Relaxed structures: CuAsF4

Hydrostatic pressure was applied to CuAsF4. The atoms and the lattice relaxed at each pressure.

CuAsF4 (Cmmm), unstable to distortion according to a learned potential, relaxed in PBEsol (VASP):
{"group": "Cmmm", "cell": {"a": 6.731, "b": 7.101, "c": 3.333}, "sites": [["As", "2c", 0, 0.5, 0.5], ["Cu", "2a", 0, 0, 0], ["F", "4h", 0.2004, 0, 0.5], ["F", "4i", 0, 0.3086, 0]]}

CuAsF4 (Cmmm), at 3 GPa, relaxed in PBEsol (VASP):
{"group": "Cmmm", "cell": {"a": 6.647, "b": 6.91, "c": 3.339}, "sites": [["As", "2c", 0, 0.5, 0.5], ["Cu", "2a", 0, 0, 0], ["F", "4h", 0.1992, 0, 0.5], ["F", "4i", 0, 0.3049, 0]]}

CuAsF4 (Cmmm), at 6 GPa, relaxed in PBEsol (VASP):
{"group": "Cmmm", "cell": {"a": 6.562, "b": 6.76, "c": 3.354}, "sites": [["As", "2c", 0, 0.5, 0.5], ["Cu", "2a", 0, 0, 0], ["F", "4h", 0.1976, 0, 0.5], ["F", "4i", 0, 0.304, 0]]}

CuAsF4 (Cmmm), at 9 GPa, relaxed in PBEsol (VASP):
{"group": "Cmmm", "cell": {"a": 6.479, "b": 6.613, "c": 3.379}, "sites": [["As", "2c", 0, 0.5, 0.5], ["Cu", "2a", 0, 0, 0], ["F", "4h", 0.1957, 0, 0.5], ["F", "4i", 0, 0.3042, 0]]}
